Monoclinic MgCd2In2SiO8 from first principles

MgCd2In2SiO8 was derived from Cd3In2SiO8 (Cm; itself made from InGaZnO4 by substitution) by replacing 33.3% of the Cd by Mg in an ordered pattern.

Method
The geometry is from PBE (VASP, 520 eV cutoff) under symmetry constraints. Single-point runs followed with the hybrid HSE06@PBE (GPAW). Values from the machine-learned potential SevenNet-0 follow a separate relaxation.

Computing times, on virtual CPUs of a shared server
Method | k-points | One run
PBE (VASP) | 8×4×8 | not given
rSCAN (VASP) | 8×4×8 | not given
HSE06@PBE (GPAW) | 5×3×5 | 36 min on 8 CPUs
SevenNet-0 | n/a | under 1 s on 1 CPU
One run is the wall time to compute the 14-atom cell from scratch, at fixed geometry with those k-points, plus any analysis of its bands, orbitals and charges, which differs between methods.

Structure
data_MgCd2In2SiO8
_symmetry_space_group_name_H-M 'Cm'
_symmetry_Int_Tables_number 8
_cell_length_a 17.579
_cell_length_b 3.338
_cell_length_c 6.314
_cell_angle_alpha 90
_cell_angle_beta 97.42
_cell_angle_gamma 90
loop_
_atom_site_label
_atom_site_fract_x
_atom_site_fract_y
_atom_site_fract_z
O1 0.4289 0 0.0715
O2 0.0551 0 0.3465
O3 0.1867 0 0.0027
O4 0.3028 0 0.3956
O5 0.9646 0 0.6659
O6 0.579 0 0.9225
O7 0.6604 0 0.6242
O8 0.7805 0 0.9207
Si1 0.6776 0 0.8918
Mg1 0.318 0 0.0858
Cd1 0.18 0 0.3846
Cd2 0.8386 0 0.6189
In1 0.0001 0 0.0185
In2 0.5279 0 0.5507

Stability
At 0 K, SevenNet-0 finds no imaginary vibration in a supercell of 28 atoms.

Properties
Property | Method and value
Band gap (eV) | PBE gives 1.05, HSE06@PBE gives 2.46
Formation energy (eV/atom) | PBE gives −1.765, SevenNet-0 gives −1.794
Volume per atom (Å³) | PBE gives 13.12, SevenNet-0 gives 13.15
Bulk modulus (GPa) | SevenNet-0 gives 125
Harmonic-mean electron mass (m_e) | PBE gives 0.228

In PBE the gap is indirect; the valence edge is mainly O p; the conduction edge is mainly O s, In s and Cd s.